Relaxed structures: Ga2AlN2As

One point defect at a time was put into Ga2AlN2As: Al-on-Ga antisite (4-fold site); As vacancy. The perfect cell has 24 atoms. Its lattice was held, and the atoms relaxed.

Ga2AlN2As (P3m1), relaxed in PBEsol (VASP):
{"group": "P3m1", "cell": {"a": 3.349, "c": 8.733}, "sites": [["Al", "1c", "2/3", "1/3", 0.3298], ["As", "1a", 0, 0, 0.7622], ["Ga", "1a", 0, 0, 0.0464], ["Ga", "1b", "1/3", "2/3", 0.6115], ["N", "1b", "1/3", "2/3", 0.3884], ["N", "1c", "2/3", "1/3", 0.1117]]}

A neutral Al-on-Ga antisite (4-fold site) in Ga2AlN2As (P3m1), 24-atom cell, relaxed in PBEsol (VASP):
{"group": "P3m1", "cell": {"a": 6.698, "c": 8.733}, "sites": [["Al", "1a", 0, 0, 0.6047], ["Al", "1c", "2/3", "1/3", 0.33], ["Al", "3d", 0.167, 0.334, 0.3299], ["As", "1b", "1/3", "2/3", 0.7654], ["As", "3d", 0.3262, 0.1631, 0.7611], ["Ga", "1b", "1/3", "2/3", 0.0471], ["Ga", "3d", 0.3341, 0.167, 0.0456], ["Ga", "3d", 0.5001, 0.0002, 0.6128], ["N", "1a", 0, 0, 0.3909], ["N", "1c", "2/3", "1/3", 0.1119], ["N", "3d", 0.0001, 0.5, 0.3887], ["N", "3d", 0.1664, 0.3328, 0.1119]]}

A neutral As vacancy in Ga2AlN2As (P3m1), 24-atom cell, relaxed in PBEsol (VASP):
{"group": "P3m1", "cell": {"a": 6.698, "c": 8.733}, "sites": [["Al", "1c", "2/3", "1/3", 0.3369], ["Al", "3d", 0.1679, 0.3358, 0.328], ["As", "3d", 0.3509, 0.1754, 0.7594], ["Ga", "1a", 0, 0, 0.6145], ["Ga", "1b", "1/3", "2/3", 0.0152], ["Ga", "3d", 0.0689, 0.5345, 0.6172], ["Ga", "3d", 0.3312, 0.1656, 0.0478], ["N", "1a", 0, 0, 0.3934], ["N", "1c", "2/3", "1/3", 0.1155], ["N", "3d", 0.0016, 0.5008, 0.3908], ["N", "3d", 0.1645, 0.329, 0.111]]}
